Relaxed structures: ScInN2

Hydrostatic pressure was applied to ScInN2. The atoms and the lattice relaxed at each pressure.

ScInN2 (I41/amd), at 5 GPa, relaxed in PBEsol (Quantum ESPRESSO):
{"group": "I4_1/amd", "origin": 2, "cell": {"a": 4.542, "c": 9.008}, "sites": [["In", "4b", 0, 0.25, 0.375], ["N", "8e", 0, 0.25, 0.1181], ["Sc", "4a", 0, 0.25, 0.875]]}

ScInN2 (I41/amd), at 10 GPa, relaxed in PBEsol (Quantum ESPRESSO):
{"group": "I4_1/amd", "origin": 2, "cell": {"a": 4.507, "c": 8.948}, "sites": [["In", "4b", 0, 0.25, 0.375], ["N", "8e", 0, 0.25, 0.1182], ["Sc", "4a", 0, 0.25, 0.875]]}

ScInN2 (I41/amd), at 15 GPa, relaxed in PBEsol (Quantum ESPRESSO):
{"group": "I4_1/amd", "origin": 2, "cell": {"a": 4.475, "c": 8.892}, "sites": [["In", "4b", 0, 0.25, 0.375], ["N", "8e", 0, 0.25, 0.1182], ["Sc", "4a", 0, 0.25, 0.875]]}
